Relaxed structures: HgC4N2H4Br2

Films of HgC4N2H4Br2 with (100) faces were cut to different thicknesses. Each has the bulk's composition, and bare surfaces. The in-plane lattice was held at the bulk's, and all atoms relaxed.

HgC4N2H4Br2 (C2/m), relaxed in r2SCAN (doubtful):
{"group": "C2/m", "cell": {"a": 12.556, "b": 7.858, "c": 3.983, "beta": 91.55}, "sites": [["Br", "4i", 0.1568, 0, 0.5579], ["C", "8j", 0.0868, 0.4116, 0.9217], ["H", "8j", 0.1569, 0.3398, 0.8564], ["Hg", "2a", 0, 0, 0], ["N", "4g", 0, 0.3244, 0]]}

HgC4N2H4Br2 (C2/m), relaxed in PBEsol:
{"group": "C2/m", "cell": {"a": 12.312, "b": 7.704, "c": 3.992, "beta": 93.49}, "sites": [["Br", "4i", 0.1584, 0, 0.5471], ["C", "8j", 0.0854, 0.4096, 0.9003], ["H", "8j", 0.1545, 0.3351, 0.8156], ["Hg", "2a", 0, 0, 0], ["N", "4g", 0, 0.321, 0]]}

HgC4N2H4Br2 (C2/m), relaxed in HSE06 (doubtful: this method may have relaxed the cell to another structure than the given one):
{"group": "C2/m", "cell": {"a": 13.087, "b": 8.345, "c": 4.234, "beta": 90.47}, "sites": [["Br", "4i", 0.1491, 0, 0.3678], ["C", "8j", 0.0799, 0.4169, 0.1047], ["H", "8j", 0.1453, 0.3495, 0.1908], ["Hg", "2a", 0, 0, 0], ["N", "4g", 0, 0.3342, 0]]}

The (100) surface of HgC4N2H4Br2 (C2/m), 6.0 Å film, relaxed in r2SCAN:
13
Lattice="3.964 0 0 0 7.7675 0 0 0 17.0365" pbc="T T F"
H 0.538 1.274 6.463
Br 2.844 3.884 6.548
H 0.538 6.493 6.463
C 0.609 0.694 7.376
C 0.609 7.073 7.376
N 0.692 1.372 8.518
Hg 0.692 3.884 8.518
N 0.692 6.395 8.518
C 0.775 0.694 9.66
C 0.775 7.073 9.66
Br 2.504 3.884 10.489
H 0.846 1.274 10.573
H 0.846 6.493 10.573

The (100) surface of HgC4N2H4Br2 (C2/m), 6.0 Å film, relaxed in PBEsol:
13
Lattice="3.9833 0 0 0 7.6941 0 0 0 17.0365" pbc="T T F"
H 0.002 1.29 6.567
Br 2.82 3.847 6.576
H 0.002 6.404 6.567
C 0.318 0.696 7.434
C 0.318 6.998 7.434
N 0.695 1.372 8.518
Hg 0.695 3.847 8.518
N 0.695 6.322 8.518
C 1.073 0.696 9.603
C 1.073 6.998 9.603
H 1.389 1.29 10.469
Br 2.555 3.847 10.461
H 1.389 6.404 10.469

The (100) surface of HgC4N2H4Br2 (C2/m), 11.9 Å film, relaxed in r2SCAN:
26
Lattice="3.964 0 0 0 7.7675 0 0 0 23.0056" pbc="T T F"
H 0.312 1.271 6.357
Br 2.655 3.884 6.384
H 0.312 6.496 6.357
C 0.543 0.694 7.245
C 0.543 7.074 7.245
Hg 0.802 3.884 8.336
N 0.826 1.375 8.355
N 0.826 6.393 8.355
C 1.111 0.695 9.462
C 1.111 7.072 9.462
Br 2.952 3.884 10.338
H 1.35 1.261 10.354
H 1.35 6.507 10.354
Br 3.089 0 12.668
H 0.727 2.623 12.651
H 0.727 5.144 12.651
C 0.966 3.188 13.543
C 0.966 4.579 13.543
Hg 1.274 0 14.67
N 1.251 2.509 14.65
N 1.251 5.259 14.65
C 1.533 3.19 15.761
C 1.533 4.577 15.761
Br 3.385 0 16.621
H 1.764 2.613 16.649
H 1.764 5.155 16.649

The (100) surface of HgC4N2H4Br2 (C2/m), 11.9 Å film, relaxed in PBEsol:
26
Lattice="3.9833 0 0 0 7.6941 0 0 0 23.0056" pbc="T T F"
H 0.07 1.286 6.53
Br 2.922 3.847 6.501
H 0.07 6.408 6.53
C 0.424 0.695 7.384
C 0.424 6.999 7.384
Hg 0.855 3.847 8.42
N 0.852 1.376 8.45
N 0.852 6.318 8.45
C 1.277 0.697 9.514
C 1.277 6.997 9.514
H 1.639 1.272 10.375
Br 2.754 3.847 10.394
H 1.639 6.422 10.375
Br 3.316 0 12.611
H 0.447 2.575 12.631
H 0.447 5.119 12.631
C 0.809 3.15 13.492
C 0.809 4.544 13.492
Hg 1.231 0 14.585
N 1.234 2.471 14.555
N 1.234 5.223 14.555
C 1.662 3.152 15.622
C 1.662 4.542 15.622
Br 3.147 0 16.504
H 2.016 2.561 16.475
H 2.016 5.133 16.475

The (100) surface of HgC4N2H4Br2 (C2/m), 11.9 Å film, relaxed in HSE06 (doubtful: this method may have relaxed the cell to another structure than the given one):
26
Lattice="4.2068 0 0 0 8.3446 0 0 0 23.0056" pbc="T T F"
H 0.332 1.259 6.21
H 0.332 7.086 6.21
Br 2.341 4.172 6.252
C 0.548 0.693 7.11
C 0.548 7.651 7.11
N 0.813 1.383 8.212
Hg 0.81 4.172 8.201
N 0.813 6.961 8.212
C 1.081 0.694 9.313
C 1.081 7.651 9.313
H 1.303 1.251 10.215
Br 3.514 4.172 10.179
H 1.303 7.093 10.215
Br 2.896 0 12.827
H 0.901 2.921 12.79
H 0.901 5.423 12.79
C 1.123 3.478 13.693
C 1.123 4.866 13.693
Hg 1.394 0 14.805
N 1.39 2.789 14.793
N 1.39 5.556 14.793
C 1.656 3.479 15.895
C 1.656 4.866 15.895
Br 4.07 0 16.754
H 1.871 2.913 16.795
H 1.871 5.431 16.795

The (100) surface of HgC4N2H4Br2 (C2/m), 17.9 Å film, relaxed in r2SCAN:
39
Lattice="3.964 0 0 0 7.7675 0 0 0 28.9746" pbc="T T F"
H 0.507 1.271 6.196
Br 2.902 3.884 6.231
H 0.507 6.496 6.196
C 0.736 0.694 7.084
C 0.736 7.074 7.084
N 1.016 1.375 8.195
Hg 0.993 3.884 8.177
N 1.016 6.392 8.195
C 1.297 0.695 9.302
C 1.297 7.072 9.302
H 1.533 1.261 10.195
Br 3.07 3.884 10.17
H 1.533 6.506 10.195
Br 3.289 0 12.509
H 0.779 2.626 12.509
H 0.779 5.141 12.509
C 1.055 3.189 13.392
C 1.055 4.578 13.392
Hg 1.384 0 14.487
N 1.384 2.506 14.487
N 1.384 5.261 14.487
C 1.714 3.189 15.582
C 1.714 4.578 15.582
Br 3.443 0 16.466
H 1.989 2.626 16.466
H 1.989 5.141 16.466
H 1.235 1.261 18.779
Br 3.662 3.884 18.805
H 1.235 6.506 18.779
C 1.471 0.695 19.672
C 1.471 7.072 19.672
N 1.753 1.375 20.779
Hg 1.776 3.884 20.797
N 1.753 6.392 20.779
C 2.033 0.694 21.89
C 2.033 7.074 21.89
Br 3.831 3.884 22.744
H 2.262 1.271 22.779
H 2.262 6.496 22.779

The (100) surface of HgC4N2H4Br2 (C2/m), 17.9 Å film, relaxed in PBEsol:
39
Lattice="3.9833 0 0 0 7.6941 0 0 0 28.9746" pbc="T T F"
H 0.323 1.286 6.379
Br 3.131 3.847 6.371
H 0.323 6.408 6.379
C 0.656 0.695 7.241
C 0.656 6.999 7.241
N 1.056 1.376 8.317
Hg 1.058 3.847 8.292
N 1.056 6.318 8.317
C 1.454 0.697 9.392
C 1.454 6.997 9.392
H 1.794 1.273 10.261
Br 2.954 3.847 10.263
H 1.794 6.421 10.261
Br 3.439 0 12.534
H 0.619 2.578 12.555
H 0.619 5.116 12.555
C 0.973 3.151 13.42
C 0.973 4.543 13.42
Hg 1.391 0 14.487
N 1.391 2.468 14.487
N 1.391 5.226 14.487
C 1.809 3.151 15.555
C 1.809 4.543 15.555
Br 3.327 0 16.44
H 2.163 2.578 16.42
H 2.163 5.116 16.42
H 0.988 1.273 18.714
Br 3.812 3.847 18.712
H 0.988 6.421 18.714
C 1.327 0.697 19.583
C 1.327 6.997 19.583
N 1.725 1.376 20.657
Hg 1.723 3.847 20.682
N 1.725 6.318 20.657
C 2.126 0.695 21.734
C 2.126 6.999 21.734
H 2.459 1.286 22.596
Br 3.635 3.847 22.604
H 2.459 6.408 22.596
